Orthorhombic MgZn2HgSe4 from first principles

This crystal was derived from MgCd2HgSe4 (Pmm2; itself made from CdSe by substitution) by replacing Cd by Zn.

Structure relaxed by PBE in the program VASP. Also run on that structure: the hybrid HSE06@PBE (GPAW). Relaxed separately: the machine-learned potential MACE-MPA-0 and r2SCAN (GPAW).

Computing times, on virtual CPUs of a shared server
Method | k-points | One run
PBE (VASP) | 6×3×4 | not given
r2SCAN (GPAW) | 6×3×4 | 3.9 min on 8 CPUs
HSE06@PBE (GPAW) | 3×2×2 | 81 s on 2 CPUs
MACE-MPA-0 | n/a | under 1 s on 1 CPU
One run is the wall time to compute the 8-atom cell from scratch, at fixed geometry with those k-points, plus any analysis of its bands, orbitals and charges, which differs between methods.

Spin-orbit coupling is left out of the properties listed below, though the crystal holds Hg.

The crystal is orthorhombic, Pmm2 (No. 25), with a = 4.181 Å, b = 8.331 Å, c = 5.988 Å. Its sites are Mg 1d (1/2, 1/2, 0.504); Se 1a (0, 0, 0.781), 1b (0, 1/2, 0.758), 2h (1/2, 0.260, 0.230); Zn 2g (0, 0.254, 0.000); Hg 1c (1/2, 0, 0.497). Mg has 4 Se at 2.59 Å; Zn has 4 Se at 2.49 to 2.51 Å; Hg has 4 Se at 2.69 Å.

At 0 K, PBE finds no imaginary vibration at the zone centre.

Property | Method and value
Band gap (eV) | PBE gives 0.64, HSE06@PBE gives 1.51, r2SCAN gives 1.23
Formation energy (eV/atom) | PBE gives −0.700, MACE-MPA-0 gives −0.714
Volume per atom (Å³) | PBE gives 26.07, MACE-MPA-0 gives 26.25, r2SCAN gives 25.16
Bulk modulus (GPa) | PBE gives 50, MACE-MPA-0 gives 48
Harmonic-mean electron mass (m_e) | PBE gives 0.081
Shear modulus (GPa) | PBE gives 20, MACE-MPA-0 gives 19
Debye temperature from elasticity (K) | PBE gives 217, MACE-MPA-0 gives 210

In PBE the gap is nearly direct; the valence edge is mainly Se p; the conduction edge is mainly Se s, Zn s and Hg s.